Magnetic moments of LiMnTiF6 (P321)

The starting structure is Materials Project mp-17467.

Method
VASP relaxed the atoms and the lattice in PBE+U, with PBE PAW potentials (Li_sv, F, Ti_pv, Mn_pv), a 520 eV cutoff, Gaussian smearing of 0.05 eV, U = 3.9 eV on Mn d and 3×3×5 k-points along the computed cell's own vectors. r2SCAN was run once at that geometry, with no U, from the same starting spins. The spins are collinear and spin–orbit coupling is left out, so no moment has an orbital part. An atom's moment is the part within a sphere round it, so the atoms' moments needn't add up to the cell's. In a test, such moments on V to Ni lay typically 0.2 to 0.4 μB from measured ordered moments. In a test, a search of spin orders like the one below ended with antiparallel spins for three in four known antiferromagnets, and with parallel ones for seven in eight ferromagnets.

Computing times, on virtual CPUs of a shared server
Method | k-points | Work | Runs | Total CPU time
PBE+U (VASP) | 3×3×5 | 1 cell of 27 atoms, relaxed | 7 | 5.5 h
r2SCAN (VASP) | 3×3×5 | 1 cell of 27 atoms, fixed geometry | 1 | 68 min
A total includes any relaxation, mostly from another method's geometry, and further runs for band edges, spin states, other properties or references, whose cells and meshes can differ.

The PBE+U formation energy is against the pure elements, each relaxed by the same method but with no U on Mn. It includes the fitted corrections of Wang et al. (2021) that the Materials Project uses: −0.462 eV for each F and −1.668 eV for each Mn. In a test on known compounds, such values lay typically 0.05 eV per atom from measured enthalpies, and over 0.18 in one case of ten. It doesn't show whether the crystal is stable against other compounds.

Structure
The crystal is trigonal, P321 (No. 150), with a = 8.848 Å, c = 4.789 Å. These and the sites are of the conventional cell, and the computed one has 27 atoms.

Element | Site | Position | Spin moment in PBE+U (μB) | Spin moment in r2SCAN (μB)
Li | 1a | 0, 0, 0 | 0.00 | 0.00
Li | 2d | 1/3, 2/3, 0.4946 | 0.00 | 0.00
F | 6g | 0.2241, 0.1101, 0.2353 | 0.02 | 0.02
F | 6g | 0.2238, 0.4389, 0.2782 | 0.01 | 0.02
F | 6g | 0.5297, 0.1098, 0.2702 | 0.02 | 0.02
Ti | 3f | 0, 0.3109, 1/2 | −0.89 | −0.89
Mn | 3e | 0, 0.6419, 0 | 4.68 | 4.63

Results
Net spin moment of the 27-atom cell: PBE+U gives 12.00 μB, r2SCAN gives 12.00 μB
Formation energy: PBE+U gives −3.322 eV/atom
Volume: PBE+U gives 12.02 Å³ per atom

In PBE+U the state given has antiparallel spins that don't cancel, and a gap at the computed k-points. Its spins started with sizes of 0.6 μB on Ti and 5 μB on Mn. The crystal was first relaxed from a start with parallel spins, and two other patterns of signs were then tried at that geometry. The lower lay 4 meV per atom of Mn or Ti below the first state, so it was relaxed in its turn and is the one given. The first had parallel spins, with a net moment of 18.00 μB for this cell. So small a difference leaves the true order open. The relaxation kept the symmetry of the atoms and their starting spins. Any distortions of under 0.02 Å were then averaged out.

Experiment
The measured lattice constant a is 8.753 Å (quoted by de Biasi, 2016), while PBE+U gives 8.848 Å.